Relaxed structures: TiSiO4

In TiSiO4, every Ti atom was replaced by Ge, Zr, Hf or W. Each began in the structure of TiSiO4, and the atoms and the lattice relaxed within its symmetry.

HfSiO4 (F-43m), held on the lattice of TiSiO4, relaxed in PBEsol (VASP):
{"group": "F-43m", "cell": {"a": 7.908}, "sites": [["Hf", "4d", 0.25, 0.25, 0.75], ["O", "16e", 0.1147, 0.1147, 0.6147], ["Si", "4b", 0, 0, 0.5]]}
